Relaxed structures: Sr2CaAl

In Sr2CaAl, every Sr atom was replaced by Ba or La. Each began in the structure of Sr2CaAl, and the atoms and the lattice relaxed within its symmetry.

Sr2CaAl (P4/mmm), relaxed in PBEsol (our DFT code):
{"group": "P4/mmm", "cell": {"a": 3.937, "c": 9.686}, "sites": [["Al", "1d", 0.5, 0.5, 0.5], ["Ca", "1c", 0.5, 0.5, 0], ["Sr", "2g", 0, 0, 0.3067]]}

Sr2CaAl (P4/mmm), relaxed in r2SCAN+SOC (our DFT code):
{"group": "P4/mmm", "cell": {"a": 3.991, "c": 10.021}, "sites": [["Al", "1d", 0.5, 0.5, 0.5], ["Ca", "1c", 0.5, 0.5, 0], ["Sr", "2g", 0, 0, 0.3095]]}

Sr2CaAl (P4/mmm), relaxed in OFR2 (VASP):
{"group": "P4/mmm", "cell": {"a": 3.955, "c": 9.877}, "sites": [["Al", "1d", 0.5, 0.5, 0.5], ["Ca", "1c", 0.5, 0.5, 0], ["Sr", "2g", 0, 0, 0.3077]]}

Ba2CaAl (P4/mmm), relaxed in PBEsol (our DFT code):
{"group": "P4/mmm", "cell": {"a": 4.114, "c": 9.686}, "sites": [["Al", "1d", 0.5, 0.5, 0.5], ["Ba", "2g", 0, 0, 0.306], ["Ca", "1c", 0.5, 0.5, 0]]}

Ba2CaAl (P4/mmm), relaxed in r2SCAN+SOC (our DFT code):
{"group": "P4/mmm", "cell": {"a": 4.211, "c": 10.1}, "sites": [["Al", "1d", 0.5, 0.5, 0.5], ["Ba", "2g", 0, 0, 0.3089], ["Ca", "1c", 0.5, 0.5, 0]]}

Ba2CaAl (P4/mmm), relaxed in OFR2 (VASP):
{"group": "P4/mmm", "cell": {"a": 4.158, "c": 9.895}, "sites": [["Al", "1d", 0.5, 0.5, 0.5], ["Ba", "2g", 0, 0, 0.3075], ["Ca", "1c", 0.5, 0.5, 0]]}

La2CaAl (P4/mmm), unstable to distortion according to a learned potential, relaxed in PBEsol (our DFT code) (doubtful: two programs disagree under PBEsol):
{"group": "P4/mmm", "cell": {"a": 3.728, "c": 9.348}, "sites": [["Al", "1d", 0.5, 0.5, 0.5], ["Ca", "1c", 0.5, 0.5, 0], ["La", "2g", 0, 0, 0.3043]]}

La2CaAl (P4/mmm), unstable to distortion according to a learned potential, relaxed in r2SCAN+SOC (our DFT code):
{"group": "P4/mmm", "cell": {"a": 3.704, "c": 10.154}, "sites": [["Al", "1d", 0.5, 0.5, 0.5], ["Ca", "1c", 0.5, 0.5, 0], ["La", "2g", 0, 0, 0.3078]]}

La2CaAl (P4/mmm), unstable to distortion according to a learned potential, relaxed in OFR2 (VASP):
{"group": "P4/mmm", "cell": {"a": 3.671, "c": 9.933}, "sites": [["Al", "1d", 0.5, 0.5, 0.5], ["Ca", "1c", 0.5, 0.5, 0], ["La", "2g", 0, 0, 0.306]]}

Ba2CaAl (P4/mmm), held on the lattice of Sr2CaAl, relaxed in r2SCAN (our DFT code):
{"group": "P4/mmm", "cell": {"a": 3.99, "c": 10.03}, "sites": [["Al", "1d", 0.5, 0.5, 0.5], ["Ba", "2g", 0, 0, 0.3033], ["Ca", "1c", 0.5, 0.5, 0]]}

Ba2CaAl (P4/mmm), held on the lattice of Sr2CaAl, relaxed in PBEsol (our DFT code):
{"group": "P4/mmm", "cell": {"a": 3.937, "c": 9.686}, "sites": [["Al", "1d", 0.5, 0.5, 0.5], ["Ba", "2g", 0, 0, 0.3004], ["Ca", "1c", 0.5, 0.5, 0]]}

Ba2CaAl (P4/mmm), held on the lattice of Sr2CaAl, relaxed in r2SCAN+SOC (our DFT code):
{"group": "P4/mmm", "cell": {"a": 3.991, "c": 10.024}, "sites": [["Al", "1d", 0.5, 0.5, 0.5], ["Ba", "2g", 0, 0, 0.3032], ["Ca", "1c", 0.5, 0.5, 0]]}

Ba2CaAl (P4/mmm), held on the lattice of Sr2CaAl, relaxed in OFR2 (VASP):
{"group": "P4/mmm", "cell": {"a": 3.956, "c": 9.874}, "sites": [["Al", "1d", 0.5, 0.5, 0.5], ["Ba", "2g", 0, 0, 0.3023], ["Ca", "1c", 0.5, 0.5, 0]]}
